Relaxed structures: CaMg4Y

In CaMg4Y, every Y atom was replaced by Sc, La or Nd. Each began in the structure of CaMg4Y, and the atoms and the lattice relaxed within its symmetry.

CaMg4Sc (F-43m), held on the lattice of CaMg4Y, relaxed in PBEsol (VASP):
{"group": "F-43m", "cell": {"a": 8.576}, "sites": [["Ca", "4b", 0, 0, 0.5], ["Mg", "16e", 0.1241, 0.1241, 0.1241], ["Sc", "4d", 0.25, 0.25, 0.75]]}
